Relaxed structures: LiLuCl4

Biaxial strain was applied to LiLuCl4 in the (100) plane. Positive strain is tensile. The atoms and the rest of the lattice relaxed, so that the only stress is the imposed one.

LiLuCl4 (I41/a), -1.2% biaxial strain in the (100) plane, relaxed in r2SCAN (VASP):
{"group": "C2/c", "cell": {"a": 8.747, "b": 12.792, "c": 6.259, "beta": 132.7}, "sites": [["Cl", "8f", 0.1644, 0.2026, 0.1314], ["Cl", "8f", 0.2122, 0.4538, 0.2795], ["Li", "4e", 0, 0.1079, 0.25], ["Lu", "4e", 0, 0.3728, 0.75]]}

LiLuCl4 (I41/a), -1.2% biaxial strain in the (100) plane, relaxed in PBEsol (GPAW):
{"group": "C2/c", "cell": {"a": 8.323, "b": 12.578, "c": 6.27, "beta": 130.37}, "sites": [["Cl", "8f", 0.1498, 0.2047, 0.1205], ["Cl", "8f", 0.2164, 0.458, 0.2613], ["Li", "4e", 0, 0.0843, 0.25], ["Lu", "4e", 0, 0.3706, 0.75]]}

LiLuCl4 (I41/a), +1.2% biaxial strain in the (100) plane, relaxed in r2SCAN (VASP):
{"group": "C2/c", "cell": {"a": 8.779, "b": 13.102, "c": 6.264, "beta": 133.0}, "sites": [["Cl", "8f", 0.1694, 0.2023, 0.6367], ["Cl", "8f", 0.2129, 0.4535, 0.7778], ["Li", "4e", 0, 0.11, 0.75], ["Lu", "4e", 0, 0.3729, 0.25]]}

LiLuCl4 (I41/a), +1.2% biaxial strain in the (100) plane, relaxed in PBEsol (GPAW):
{"group": "C2/c", "cell": {"a": 8.605, "b": 12.883, "c": 6.224, "beta": 132.0}, "sites": [["Cl", "8f", 0.1638, 0.2038, 0.631], ["Cl", "8f", 0.2123, 0.4557, 0.771], ["Li", "4e", 0, 0.1022, 0.75], ["Lu", "4e", 0, 0.3723, 0.25]]}

LiLuCl4 (I41/a), +2.4% biaxial strain in the (100) plane, relaxed in r2SCAN (VASP):
{"group": "C2/c", "cell": {"a": 8.881, "b": 13.258, "c": 6.229, "beta": 132.97}, "sites": [["Cl", "8f", 0.174, 0.2016, 0.6409], ["Cl", "8f", 0.2116, 0.4525, 0.7776], ["Li", "4e", 0, 0.114, 0.75], ["Lu", "4e", 0, 0.3724, 0.25]]}

LiLuCl4 (I41/a), +2.4% biaxial strain in the (100) plane, relaxed in PBEsol (GPAW):
{"group": "C2/c", "cell": {"a": 8.628, "b": 13.036, "c": 6.169, "beta": 131.41}, "sites": [["Cl", "8f", 0.1664, 0.2031, 0.6343], ["Cl", "8f", 0.2109, 0.4552, 0.7687], ["Li", "4e", 0, 0.1016, 0.75], ["Lu", "4e", 0, 0.3717, 0.25]]}

LiLuCl4 (I41/a), +2.4% biaxial strain in the (100) plane, other dimensions held, relaxed in r2SCAN (VASP):
{"group": "C2/c", "cell": {"a": 9.092, "b": 13.258, "c": 6.352, "beta": 134.32}, "sites": [["Cl", "8f", 0.1788, 0.2011, 0.6416], ["Cl", "8f", 0.2105, 0.4514, 0.781], ["Li", "4e", 0, 0.1221, 0.75], ["Lu", "4e", 0, 0.3738, 0.25]]}

LiLuCl4 (I41/a), +2.4% biaxial strain in the (100) plane, other dimensions held, relaxed in PBEsol (GPAW):
{"group": "C2/c", "cell": {"a": 9.062, "b": 13.036, "c": 6.331, "beta": 134.32}, "sites": [["Cl", "8f", 0.1779, 0.2026, 0.1386], ["Cl", "8f", 0.2081, 0.453, 0.2801], ["Li", "4e", 0, 0.1225, 0.25], ["Lu", "4e", 0, 0.374, 0.75]]}
